Crystal record: TaGe2Sb (R3m)

TaGe2Sb was built from VGe2Sb (R3m; itself made from SiGe by substitution) by replacing V by Ta.

Structure relaxed by PBEsol in the program VASP.

Computing times, on virtual CPUs of a shared server
Method | k-points | One run
PBEsol (VASP) | 13×13×13 | 3.4 min on 1 CPU
SCAN (VASP) | 13×13×13 | 5.3 min on 2 CPUs
One run is the wall time to compute the 4-atom cell from scratch, at fixed geometry with those k-points, plus any analysis of its bands, orbitals and charges, which differs between methods.

The density of states is a broadened average over interpolated bands, and can be 20% or more from the value at the Fermi level itself. The Fermi velocity is from interpolated bands, which at times puts it 10 to 20% too low.

Method | Formation energy (eV/atom) | Volume per atom (Å³) | Density of states at E_F (states/eV per atom) | Mean Fermi velocity (10⁵ m/s)
PBEsol | 0.178 | 20.16 | 0.54 | 3.9

It has no band gap in PBEsol. The machine-learned potential SevenNet-0 has no result, as it relaxes the parent to another structure.

In PBEsol it is unstable against its elements.

The crystal is trigonal (R3m). Its primitive cell in extended XYZ format, in Å:
4
Lattice="1.8361 3.1802 0 -1.8361 3.1802 0 0 -2.1201 6.9057" pbc="T T T"
Ta 0 4.24 5.809
Ge 0 4.24 0.462
Ge 0 0 1.866
Sb 0 2.12 3.947